Relaxed structures: MgYPt2

One point defect at a time was put into MgYPt2: Y vacancy; Pt vacancy; Y-on-Pt antisite. The perfect cell has 32 atoms. Its lattice was held, and the atoms relaxed.

A neutral Y vacancy in MgYPt2 (Fm-3m), 32-atom cell, relaxed in r2SCAN:
31
Lattice="0 6.6886 6.6886 6.6886 0 6.6886 6.6886 6.6886 0" pbc="T T T"
Pt 1.164 1.157 1.325
Pt 4.934 4.934 1.808
Y 3.267 0.169 3.199
Y 0.163 3.262 3.196
Mg 6.612 6.608 3.326
Mg 3.476 3.478 3.469
Pt 8.506 5.128 5.012
Pt 5.127 8.512 5.015
Pt 5.033 1.569 5.063
Pt 1.586 5.022 5.051
Pt 5.124 5.126 5.06
Pt 8.468 8.473 5.051
Y 3.406 3.397 6.684
Mg 6.639 3.365 6.684
Mg 3.363 6.634 6.684
Mg 10.276 6.594 6.684
Y 6.798 6.799 6.682
Mg 6.6 10.286 6.685
Pt 5.125 5.126 8.305
Pt 11.722 8.259 8.305
Pt 8.468 8.472 8.316
Pt 8.276 11.71 8.317
Pt 8.506 5.129 8.354
Pt 5.129 8.511 8.351
Mg 10.167 10.168 9.899
Mg 6.613 6.608 10.039
Y 9.953 6.858 10.169
Y 6.852 9.948 10.173
Pt 11.624 11.624 11.56
Pt 7.848 7.84 12.046
Y 9.843 9.844 13.372

A neutral Y vacancy in MgYPt2 (Fm-3m), 32-atom cell, relaxed in PBEsol:
31
Lattice="0 6.641 6.641 6.641 0 6.641 6.641 6.641 0" pbc="T T T"
Pt 1.188 1.188 1.332
Pt 4.913 4.911 1.785
Y 3.255 0.149 3.187
Y 0.154 3.255 3.188
Mg 6.579 6.578 3.314
Mg 3.426 3.424 3.417
Pt 5.008 1.567 5.029
Pt 1.563 5.009 5.035
Pt 5.07 5.066 4.996
Pt 8.441 5.09 4.978
Pt 5.091 8.437 4.976
Pt 8.391 8.386 5.026
Y 3.375 3.375 6.634
Mg 6.602 3.351 6.637
Mg 3.354 6.602 6.637
Mg 10.182 6.565 6.638
Y 6.726 6.724 6.632
Mg 6.566 10.175 6.638
Pt 11.65 8.212 8.247
Pt 8.392 8.387 8.24
Pt 8.208 11.651 8.241
Pt 5.072 5.068 8.268
Pt 8.441 5.091 8.29
Pt 5.093 8.437 8.292
Mg 10.073 10.07 9.85
Mg 6.58 6.579 9.951
Y 9.888 6.794 10.089
Y 6.799 9.888 10.087
Pt 11.56 11.556 11.491
Pt 7.809 7.808 11.961
Y 9.788 9.786 13.274

A neutral Pt vacancy in MgYPt2 (Fm-3m), 32-atom cell, relaxed in r2SCAN:
{"group": "F-43m", "cell": {"a": 13.377}, "sites": [["Mg", "16e", 0.1267, 0.1267, 0.3733], ["Mg", "16e", 0.1285, 0.1285, 0.8715], ["Pt", "4b", 0, 0, 0.5], ["Pt", "4c", 0.25, 0.25, 0.25], ["Pt", "4d", 0.25, 0.25, 0.75], ["Pt", "24f", 0, 0, 0.25], ["Pt", "24g", 0.0029, 0.25, 0.25], ["Y", "16e", 0.1212, 0.1212, 0.1212], ["Y", "16e", 0.1249, 0.1249, 0.6249]]}

A neutral Pt vacancy in MgYPt2 (Fm-3m), 32-atom cell, relaxed in PBEsol:
{"group": "F-43m", "cell": {"a": 13.282}, "sites": [["Mg", "16e", 0.1265, 0.1265, 0.3735], ["Mg", "16e", 0.128, 0.128, 0.872], ["Pt", "4b", 0, 0, 0.5], ["Pt", "4c", 0.25, 0.25, 0.25], ["Pt", "4d", 0.25, 0.25, 0.75], ["Pt", "24f", 0, 0, 0.2509], ["Pt", "24g", 0.0031, 0.25, 0.25], ["Y", "16e", 0.1211, 0.1211, 0.1211], ["Y", "16e", 0.1251, 0.1251, 0.6251]]}

A neutral Y-on-Pt antisite in MgYPt2 (Fm-3m), 32-atom cell, relaxed in r2SCAN:
{"group": "F-43m", "cell": {"a": 13.377}, "sites": [["Mg", "16e", 0.1227, 0.1227, 0.3773], ["Mg", "16e", 0.1332, 0.1332, 0.8668], ["Pt", "4b", 0, 0, 0.5], ["Pt", "4c", 0.25, 0.25, 0.25], ["Pt", "4d", 0.25, 0.25, 0.75], ["Pt", "24f", 0, 0, 0.2362], ["Pt", "24g", 0.0031, 0.25, 0.75], ["Y", "4a", 0, 0, 0], ["Y", "16e", 0.1233, 0.1233, 0.6233], ["Y", "16e", 0.1325, 0.1325, 0.1325]]}

A neutral Y-on-Pt antisite in MgYPt2 (Fm-3m), 32-atom cell, relaxed in PBEsol:
{"group": "F-43m", "cell": {"a": 13.282}, "sites": [["Mg", "16e", 0.1229, 0.1229, 0.3771], ["Mg", "16e", 0.1327, 0.1327, 0.8673], ["Pt", "4b", 0, 0, 0.5], ["Pt", "4c", 0.25, 0.25, 0.25], ["Pt", "4d", 0.25, 0.25, 0.75], ["Pt", "24f", 0, 0, 0.2382], ["Pt", "24g", 0.0026, 0.25, 0.75], ["Y", "4a", 0, 0, 0], ["Y", "16e", 0.1234, 0.1234, 0.6234], ["Y", "16e", 0.132, 0.132, 0.132]]}
